Crystal record: Sn3WS6Se2 (P3m1)

This crystal was built from Sn3PtS6Se2 (P3m1; itself made from SnS2 by substitution) by replacing Pt by W.

We optimised the atoms and lattice with plane-wave r2SCAN+rVV10 in our DFT code, keeping the symmetry. For comparison we relaxed it with rVV10 (our DFT code).

Computing times, on virtual CPUs of a shared Intel Xeon server
Method | k-points | One run
r2SCAN+rVV10 (our DFT code) | 9×9×1 | 92 s on 1 CPU
rVV10 (our DFT code) | 9×9×1 | 45 s on 1 CPU
mBEEF (VASP) | 9×9×1 | not given
r2SCAN+rVV10 (VASP) | 9×9×1 | not given
HSE06 (our DFT code) | 5×5×1 | 98 s on 2 CPUs
One run is the wall time to compute the 12-atom cell from scratch, at fixed geometry with those k-points, plus any analysis of its bands, orbitals and charges, which differs between methods.

A machine-learned potential finds that this structure, once disturbed, distorts and gains at least 41 meV per atom. The formation energy's elemental references include the S8 molecule. The density of states is a broadened average over interpolated bands, and can be 20% or more from the value at the Fermi level itself.

Property | Method and value
Formation energy (eV/atom) | r2SCAN+rVV10 gives −0.494, rVV10 gives −0.392
Volume per atom (Å³) | r2SCAN+rVV10 gives 22.69, rVV10 gives 23.33
Bulk modulus (GPa) | rVV10 gives 38
Density of states within 0.4 eV of E_F (states/eV per atom) | r2SCAN+rVV10 gives 0.17, rVV10 gives 0.24
Shear modulus (GPa) | rVV10 gives 20
Highest phonon at Γ (cm⁻¹) | r2SCAN+rVV10 gives 371, rVV10 gives 339

It has no band gap in r2SCAN+rVV10.

At 0 K, r2SCAN+rVV10 finds no imaginary vibration at the zone centre.

The crystal is trigonal (P3m1). Its primitive cell in POSCAR format:
Sn3WS6Se2
1.0
1.8012 0 3.1197
1.8012 0 -3.1197
0 24.2227 0
S Se Sn W
6 2 3 1
Direct
0.3333 0.6667 0.0007
0.3333 0.6667 0.2458
0 0 0.8769
0.6667 0.3333 0.6277
0.3333 0.6667 0.505
0.3333 0.6667 0.7544
0 0 0.3751
0.6667 0.3333 0.1195
0.6667 0.3333 0.3075
0.6667 0.3333 0.8157
0 0 0.5665
0 0 0.0552